Tetragonal TaCoPtZn from first principles

This crystal was modelled from TaRhPtZn (I-4m2) by replacing Rh by Co.

Our DFT code relaxed the cell in r2SCAN, with our DFT code's soft PAW datasets, plane waves to 500 eV, Gaussian smearing of 0.1 eV. That geometry also served for RPA@r2SCAN (VASP). A copy was also relaxed with the hybrid HSE06 (our DFT code) and PBEsol (our DFT code).

Computing times, on virtual CPUs of a shared AMD EPYC server
Method | k-points | One run
r2SCAN (our DFT code) | 13×13×13 | 70 s on 1 CPU
PBEsol (our DFT code) | 13×13×13 | 59 s on 1 CPU
r2SCAN (our DFT code, second run) | 13×13×13 | 44 s on 1 CPU
HSE06 (our DFT code) | 11×11×11 | 48 s on 8 CPUs
RPA@r2SCAN (VASP) | n/a | not given
PBEsol+DMFT (w2dynamics) | 16×16×16 | not given
One run is the wall time to compute the 4-atom cell from scratch, at fixed geometry with those k-points, plus any analysis of its bands, orbitals and charges, which differs between methods. The RPA's time for a cell covers about twenty starts of its program, on the primitive cell and several k-meshes, which count as one run. DMFT's k-points and times are for primitive cells, which can have fewer atoms, and one run covers its bands and all the iterations of its loop.

The properties listed below are for a state with no moment on Co. The RPA's numerical error is about 5 meV per atom in a crystal with a clear gap and 15 in one without, or at times three times that, so it doesn't resolve smaller differences. Its formation energies count from magnetic elements whose own energies can be 0.1 to 0.2 eV per atom off. HSE06 tends to make a metal's bands too wide and its moments too large, so a GGA is often nearer to measurement. The density of states is a broadened average over interpolated bands, and can be 20% or more from the value at the Fermi level itself.

The crystal is tetragonal (I-4m2). Its primitive cell in POSCAR format:
TaCoPtZn
1.0
-1.9481 1.9481 3.6734
1.9481 -1.9481 3.6734
1.9481 1.9481 -3.6734
Zn Co Ta Pt
1 1 1 1
Direct
0.5 0.5 0
0.25 0.75 0.5
0 0 0
0.75 0.25 0.5

Property | r2SCAN | HSE06 | PBEsol | RPA@r2SCAN
Formation energy (eV/atom) | −0.385 | −0.359 | −0.420 | −0.402
Volume per atom (Å³) | 13.94 | 13.96 | 13.76 | n/a
Bulk modulus (GPa) | n/a | 230 | 237 | n/a
Density of states at E_F (states/eV per atom) | 0.30 | 0.07 | 0.41 | n/a
Shear modulus (GPa) | n/a | 98 | 71 | n/a
Highest phonon at Γ (cm⁻¹) | 219 | 222 | 220 | n/a

It has no band gap in r2SCAN, and the states at the Fermi level are mainly Ta d and Co d. It has none in HSE06 either. Dynamical mean-field theory (PBEsol+DMFT in w2dynamics; U = 7.3 eV and J = 0.88 eV on Co d) describes the paramagnet at 600 K. Such results depend on U and J. The paramagnet is a Fermi liquid. It has a mass enhancement of 1.2 and no large unscreened d moment.

At 0 K, r2SCAN finds no imaginary vibration at the zone centre.